Computed properties of Al8P7As (Cm)

Al8P7As was derived from Ga8P7As (Cm; itself made from GaP by substitution) by replacing Ga by Al.

VASP relaxed the cell in PBEsol, with PBE PAW potentials (Al, P, As), a 450 eV cutoff, Gaussian smearing of 0.02 eV. That geometry also served for the hybrid HSE06@PBE (GPAW). A copy was also relaxed with the machine-learned potential PET-OMAD-S.

Computing times, on virtual CPUs of a shared server
Method | k-points | One run
PBEsol (VASP) | 7×7×2 | not given
rSCAN (GPAW) | 7×7×2 | 15 min on 8 CPUs
HSE06@PBE (GPAW) | 4×4×1 | 6.3 min on 2 CPUs
PET-OMAD-S | n/a | under 1 s on 1 CPU
One run is the wall time to compute the 16-atom cell from scratch, at fixed geometry with those k-points, plus any analysis of its bands, orbitals and charges, which differs between methods.

The formation energy's elemental references include orthorhombic P.

Monoclinic, Cm (No. 8), with a = 13.345 Å, b = 3.872 Å, c = 13.408 Å, β = 99.6°
P 2a (0.9167, 0, 0.9870), 2a (0.4091, 0, 0.7349), 2a (0.0832, 0, 0.5107), 2a (0.9144, 0, 0.4847), 2a (0.5843, 0, 0.2643), 2a (0.4153, 0, 0.2357), 2a (0.0855, 0, 0.0181)
Al 2a (0.3508, 0, 0.8937), 2a (0.1541, 0, 0.8659), 2a (0.8480, 0, 0.6396), 2a (0.6512, 0, 0.6014), 2a (0.3485, 0, 0.3908), 2a (0.1503, 0, 0.3569), 2a (0.8497, 0, 0.1418), 2a (0.6516, 0, 0.1107)
As 2a (0.5873, 0, 0.7639)

Method | Band gap (eV) | Formation energy (eV/atom) | Volume per atom (Å³) | Bulk modulus (GPa)
PBEsol | 0.52 | −0.272 | 21.34 | n/a
HSE06@PBE | 1.18 | n/a | n/a | n/a
PET-OMAD-S | n/a | −0.280 | 21.31 | 72

In PBEsol the gap is nearly direct; the valence edge is mainly P p and As p; the conduction edge is mainly P s, P p and Al p. The tight-binding model GFN1-xTB disagrees on the bulk modulus, giving 51 GPa.

At 0 K, PET-OMAD-S finds no imaginary vibration in a supercell of 64 atoms.